Orthorhombic Fe2Ni3Ga3Ge2 from first principles

The starting structure is that of Ni5Ga3Ge2 (Cmcm), with the Ni on one of its sites replaced by Fe.

Method
VASP relaxed the atoms and the lattice in PBE, with PBE PAW potentials (Fe_pv, Ni_pv, Ga_d, Ge_d), a 520 eV cutoff, Gaussian smearing of 0.1 eV and 7×7×3 k-points along the computed cell's own vectors. The spins are collinear and spin–orbit coupling is left out, so no moment has an orbital part. An atom's moment is the part within a sphere round it, so the atoms' moments needn't add up to the cell's. In a test, such moments on V to Ni lay typically 0.2 to 0.4 μB from measured ordered moments. In a test, a search of spin orders like the one below ended with antiparallel spins for three in four known antiferromagnets, and with parallel ones for seven in eight ferromagnets.

Computing times, on virtual CPUs of a shared server
Method | k-points | Work | Runs | Total CPU time
PBE (VASP) | 7×7×3 | 1 cell of 20 atoms, relaxed | 4 | 6.2 h
A total includes any relaxation, mostly from another method's geometry, and further runs for band edges, spin states, other properties or references, whose cells and meshes can differ.

The PBE formation energy is against the pure elements, each relaxed by the same method, and has no fitted corrections. In a test on known compounds, such values lay typically 0.05 eV per atom from measured enthalpies, and over 0.18 in one case of ten. It doesn't show whether the crystal is stable against other compounds.

Structure
The crystal is orthorhombic (Cmcm). Its 20-atom cell in extended XYZ format, in Å:
20
Lattice="1.9704 -6.1796 0 1.9704 6.1796 0 0 0 10.8993" pbc="T T T"
Fe 1.97 -5.955 3.971
Fe 1.97 5.955 6.929
Fe 1.97 5.955 9.42
Fe 1.97 -5.955 1.479
Ni 1.97 1.986 4.038
Ni 1.97 -1.986 6.861
Ni 1.97 -1.986 9.488
Ni 1.97 1.986 1.412
Ni 1.97 4.144 2.725
Ni 1.97 -4.144 8.174
Ga 1.97 4.108 5.205
Ga 1.97 -4.108 5.695
Ga 1.97 -4.108 10.654
Ga 1.97 4.108 0.245
Ga 1.97 0 5.45
Ga 1.97 0 0
Ge 1.97 -3.667 2.725
Ge 1.97 3.667 8.174
Ge 1.97 -0.55 2.725
Ge 1.97 0.55 8.174

Spin moments in μB, in the same order of atoms:
PBE: 1.23 1.23 1.23 1.23 −0.02 −0.02 −0.02 −0.02 −0.05 −0.05 −0.03 −0.03 −0.03 −0.03 −0.05 −0.05 −0.02 −0.02 −0.03 −0.03

Results
Net spin moment of the 20-atom cell: PBE gives 4.34 μB
Formation energy: PBE gives −0.238 eV/atom
Volume: PBE gives 13.27 Å³ per atom

In PBE the state given has parallel spins, and no gap or one of under 0.1 eV. Its spins started with sizes of 3 μB on Fe and 1.5 μB on Ni. The crystal was first relaxed from a start with parallel spins, and two other patterns of signs were then tried at that geometry. The first state is the one given. The nearest other had antiparallel spins that cancel, and lay 38 meV per atom of Fe above it. An order that wasn't tried may lie lower. The relaxation kept the symmetry of the atoms and their starting spins. Any distortions of under 0.02 Å were then averaged out.